Ni2B2O5 (P-1)

The starting structure is that of Cd2B2O5 (P-1), with Cd replaced by Ni.

VASP relaxed the atoms and the lattice in PBE+U, with PBE PAW potentials (B, O, Ni_pv), a 520 eV cutoff, Gaussian smearing of 0.05 eV, U = 6.2 eV on Ni d and 7×4×3 k-points along the computed cell's own vectors. r2SCAN was run once at that geometry, with no U, from the same starting spins. The spins are collinear and spin–orbit coupling is left out, so no moment has an orbital part. An atom's moment is the part within a sphere round it, so the atoms' moments needn't add up to the cell's. In a test, such moments on V to Ni lay typically 0.2 to 0.4 μB from measured ordered moments. In a test, a search of spin orders like the one below ended with antiparallel spins for three in four known antiferromagnets, and with parallel ones for seven in eight ferromagnets.

Computing times, on virtual CPUs of a shared Intel Xeon server
Method | k-points | Work | Runs | Total CPU time
PBE+U (VASP) | 7×4×3 | 1 cell of 18 atoms, relaxed | 6 | 2.4 h
r2SCAN (VASP) | 7×4×3 | 1 cell of 18 atoms, fixed geometry | 1 | 54 min
A total includes any relaxation, mostly from another method's geometry, and further runs for band edges, spin states, other properties or references, whose cells and meshes can differ.

The PBE+U formation energy is against the pure elements, each relaxed by the same method but with no U on Ni. It includes the fitted corrections of Wang et al. (2021) that the Materials Project uses: −0.687 eV for each O and −2.541 eV for each Ni. In a test on known compounds, such values lay typically 0.05 eV per atom from measured enthalpies, and over 0.18 in one case of ten. It doesn't show whether the crystal is stable against other compounds.

The crystal is triclinic (P-1). Its 18-atom cell in POSCAR format:
Ni2B2O5
1.0
3.1196 0.0048 0.0057
-0.1743 6.2444 0.1157
-0.0907 -2.4581 8.8441
B O Ni
4 10 4
Direct
0.6643 0.1236 0.3316
0.3357 0.8764 0.6684
0.6993 0.6805 0.8604
0.3007 0.3195 0.1396
0.4392 0.144 0.2002
0.5608 0.856 0.7998
0.2563 0.693 0.5522
0.7437 0.307 0.4478
0.2311 0.0908 0.6784
0.7689 0.9092 0.3216
0.2298 0.2752 0.9904
0.7702 0.7248 0.0096
0.2565 0.5242 0.239
0.7435 0.4758 0.761
0.7285 0.2045 0.8478
0.2715 0.7955 0.1522
0.7591 0.6212 0.3958
0.2409 0.3788 0.6042

Spin moments in μB, in the same order of atoms:
PBE+U: 0.01 0.01 0.00 0.02 −0.01 0.02 0.08 0.07 0.08 −0.03 0.05 −0.04 0.02 0.08 1.80 −1.80 1.81 1.80
r2SCAN: 0.01 0.01 −0.01 0.02 −0.02 0.03 0.12 0.11 0.11 −0.04 0.08 −0.06 0.03 0.12 1.71 −1.70 1.71 1.71

Net spin moment of the 18-atom cell: PBE+U gives 4.00 μB, r2SCAN gives 3.99 μB
Formation energy: PBE+U gives −2.145 eV/atom
Volume: PBE+U gives 9.62 Å³ per atom

In PBE+U the state given has antiparallel spins that don't cancel, and a gap at the computed k-points. Its spins started with sizes of 3 μB on Ni. The crystal was first relaxed from a start with parallel spins, and two other patterns of signs were then tried at that geometry. The lower lay 1 meV per atom of Ni below the first state, so it was relaxed in its turn and is the one given. The first had parallel spins, with a net moment of 8.00 μB for this cell. So small a difference leaves the true order open. The relaxation kept the symmetry of the atoms and their starting spins. Any distortions of under 0.02 Å were then averaged out.